Orthorhombic PdInSn from first principles

PdInSn was built from AgInSn (P2/m) by replacing Ag by Pd.

Method
The geometry is from PBEsol (420 eV cutoff) under symmetry constraints. Values from the hybrid HSE06 follow a separate relaxation.

Computing times, on virtual CPUs of a shared AMD EPYC server
Method | k-points | One run
PBEsol | 6×13×6 | 67 s on 1 CPU
r2SCAN+SOC | 6×13×6 | 2.2 min on 2 CPUs
HSE06 | 5×11×5 | 76 s on 6 CPUs
One run is the wall time to compute the 6-atom cell from scratch, at fixed geometry with those k-points, plus any analysis of its bands, orbitals and charges, which differs between methods.

The cell's proportions changed by 29% as it relaxed. The plasma energy is the unscreened one, from the bands' slopes on the Fermi surface, which was sampled on a fine grid of its own, and not on the k-mesh. It is not the plasmon's energy, which is shifted by transitions between bands. Among metals that have been measured, Drude fits to optical data mostly come within 10% of such values for simple and noble metals. They are up to about 40% lower for transition metals and their compounds, and lower still for strongly correlated ones. The mean over directions is a root mean square. The resistivity is only the part that phonons cause in a perfect, ordered crystal, by the Boltzmann equation with harmonic phonons and no thermal expansion. In tests, half of 74 compounds measured 1.1 to 2 times r2SCAN's value, or 1.2 to 2.1 times PBEsol's, in part from their defects. A quarter measured more, carbides often several times as much, and a few about a third less than was computed. The mean over directions is the inverse of the mean conductivity, and is near a polycrystal's value. HSE06 tends to make a metal's bands too wide and its moments too large, so a GGA is often nearer to measurement.

Structure
The crystal is orthorhombic (Cmmm). Its primitive cell in fractional coordinates:
a, b, c = 6.989, 3.206, 6.373 Å; α, β, γ = 90°, 117.12°, 90°
Pd 0 0 0.2592
Pd 0 0 0.7408
In 0.2626 0.5 0.1313
In 0.7374 0.5 0.8687
Sn 0.2753 0.5 0.6377
Sn 0.7247 0.5 0.3623

Properties
Property | PBEsol | HSE06
Formation energy (eV/atom) | −0.384 | −0.460
Volume per atom (Å³) | 21.18 | 21.47
Resistivity from phonons at 300 K (mean over directions), in μΩ cm | 19.2 | n/a
Drude plasma energy (mean over directions), in eV | 5.73 | n/a

It has no band gap in PBEsol, and the states at the Fermi level are mainly Sn p, In p and Pd d. It has none in HSE06 either.

Stability
At 0 K, PBEsol finds no imaginary vibration in a supercell of 96 atoms.